Computed properties of YSbI6 (R3)

This crystal was derived from BiSbI6 (R3; itself made from BiI3 by substitution) by replacing Bi by Y.

How was it computed?
We optimised the atoms and lattice with plane-wave PBE+D3(BJ) in VASP, keeping the symmetry. For comparison we relaxed it with the machine-learned potential PET-MAD-S 1.6+D3(BJ).

Computing times, on virtual CPUs of a shared server
Method | k-points | One run
PBE+D3(BJ) (VASP) | 5×5×5 | 3.8 min on 1 CPU
PET-MAD-S 1.6+D3(BJ) | n/a | under 1 s on 1 CPU
One run is the wall time to compute the 8-atom cell from scratch, at fixed geometry with those k-points, plus any analysis of its bands, orbitals and charges, which differs between methods.

Spin-orbit coupling is left out of the properties listed below, though the crystal holds I. The formation energy's elemental references include the I2 molecule. In PBE+D3(BJ), the valence edge lies off the points of symmetry and was only roughly located, which at times puts the hole mass 10% or more off.

Where are the atoms?
{"space_group": "R3 (No. 146, hexagonal axes)", "abc_angstrom": [7.439, 7.439, 20.506], "angles": [90, 90, 120], "sites": [["Sb", "3a", 0, 0, 0.3336], ["I", "9b", 0.0027, 0.3334, 0.2481], ["I", "9b", 0.6636, 0.0025, 0.0854], ["Y", "3a", 0, 0, 0.6662]]}

Y has 6 I at 3.02 Å; Sb has 6 I at 3.03 Å.

What is known of its stability?
At 0 K, PET-MAD-S 1.6+D3(BJ) finds no imaginary vibration in a supercell of 64 atoms.

What does the calculation predict?
Property | Method and value
Band gap (eV) | PBE+D3(BJ) gives 2.54
Formation energy (eV/atom) | PBE+D3(BJ) gives −1.212, PET-MAD-S 1.6+D3(BJ) gives −1.285
Volume per atom (Å³) | PBE+D3(BJ) gives 40.94, PET-MAD-S 1.6+D3(BJ) gives 41.75
Bulk modulus (GPa) | PET-MAD-S 1.6+D3(BJ) gives 11
Harmonic-mean hole mass (m_e) | PBE+D3(BJ) gives 1.17

In PBE+D3(BJ) the gap is indirect; the valence edge is mainly I p; the conduction edge is mainly Sb p and I p.